Zr3S3Se2Te (P3m1)

The starting structure is that of ZrSe2 (P-3m1), with 1/2 of the Se replaced by S and 1/6 of the Se replaced by Te in one ordered arrangement.

r2SCAN+D3(BJ): meta-GGA DFT (our DFT code), gave the structure
rVV10: plane-wave DFT (our DFT code), relaxed for itself
HISS: hybrid DFT (our DFT code), at the r2SCAN+D3(BJ) geometry
HSE06+D3(BJ): hybrid DFT (our DFT code), relaxed for itself

Computing times, on virtual CPUs of a shared AMD EPYC server
Method | k-points | One run
r2SCAN+D3(BJ) (our DFT code) | 10×10×2 | 67 s on 1 CPU
r2SCAN+D3(BJ) (VASP) | 10×10×2 | not given
rVV10 (our DFT code) | 10×10×2 | 59 s on 1 CPU
r2SCAN+SOC (our DFT code) | 10×10×2 | 1.7 min on 2 CPUs
TM (VASP) | 10×10×2 | not given
HISS (our DFT code) | 10×10×2 | 3.1 min on 6 CPUs
HSE06+D3(BJ) (our DFT code) | 10×10×2 | 88 s on 6 CPUs
One run is the wall time to compute the 9-atom cell from scratch, at fixed geometry with those k-points, plus any analysis of its bands, orbitals and charges, which differs between methods.

The formation energy's elemental references include the S8 molecule. HSE06+D3(BJ) (our DFT code): In tests on layered crystals, this functional made a layer's own lattice about 1% too small, and put the layers about 3% too close. HISS tends to make a metal's bands too wide and its moments too large, so a GGA is often nearer to measurement. HSE06+D3(BJ) tends to make a metal's bands too wide and its moments too large, so a GGA is often nearer to measurement. HISS is a doubly range-separated hybrid on PBE, with exact exchange only at middle range. The density of states is a broadened average over interpolated bands, and can be 20% or more from the value at the Fermi level itself.

The crystal is trigonal (P3m1). Its primitive cell in extended XYZ format, in Å:
9
Lattice="1.8759 -3.2492 0 -3.7518 0 0 0 0 -18.3951" pbc="T T T"
S 0 0 -13.938
S 0 -2.166 -16.914
S 0 0 -1.328
Se 0 -2.166 -10.954
Se 0 -2.166 -4.326
Zr -1.876 -1.083 -18.317
Zr -1.876 -1.083 -12.565
Zr -1.876 -1.083 -5.858
Te 0 0 -7.774

Formation energy (eV/atom): r2SCAN+D3(BJ) gives −1.631, rVV10 gives −1.420, HSE06+D3(BJ) gives −1.610
Bulk modulus (GPa): rVV10 gives 35, HSE06+D3(BJ) gives 43
Density of states within 0.4 eV of E_F (states/eV per atom): r2SCAN+D3(BJ) gives 0.24, rVV10 gives 0.28, HISS gives 0.16, HSE06+D3(BJ) gives 0.18
Shear modulus (GPa): rVV10 gives 21, HSE06+D3(BJ) gives 30

The tight-binding model GFN1-xTB has no result, as it relaxes the crystal to another structure.

At 0 K, rVV10 finds no imaginary vibration at the zone centre.